Relaxed structures: TiO2

Films of TiO2 with (10-11) faces were cut to different thicknesses. Each has the bulk's composition, and bare surfaces. The in-plane lattice was held at the bulk's, and all atoms relaxed.

The (10-11) surface of TiO2 (P3121), 3.9 Å film, relaxed in PBE (GPAW):
9
Lattice="5.7559 0 0 -2.8779 8.0547 0 0 0 15.9771" pbc="T T F"
O 0.038 3.305 6.978
O -1.317 6.181 6.978
O 3.677 0.715 7.583
Ti -0.64 1.873 7.989
Ti -0.64 4.743 7.989
Ti -0.64 7.612 7.989
O 0.799 0.715 8.394
O 4.439 3.305 8.999
O 0.038 6.181 8.999

The (10-11) surface of TiO2 (P3121), 7.8 Å film, relaxed in PBE (GPAW):
18
Lattice="5.7559 0 0 -2.8779 8.0547 0 0 0 19.8919" pbc="T T F"
O -0.337 3.17 7.318
O 0.153 0.471 7.964
O 3.025 1.107 7.956
O -0.759 6.202 8.199
Ti 4.656 1.768 8.373
Ti -0.138 4.491 8.538
Ti -1.123 7.959 8.599
O 1.456 4.518 9.479
O -1.176 3.427 9.63
O 4.58 1.091 10.262
O 1.456 0 10.413
Ti 1.755 4.614 11.293
Ti 5.617 0.027 11.354
Ti 4.656 2.75 11.519
O 2.118 6.37 11.693
O 3.025 3.411 11.936
O 0.153 4.047 11.928
O -0.337 1.348 12.574
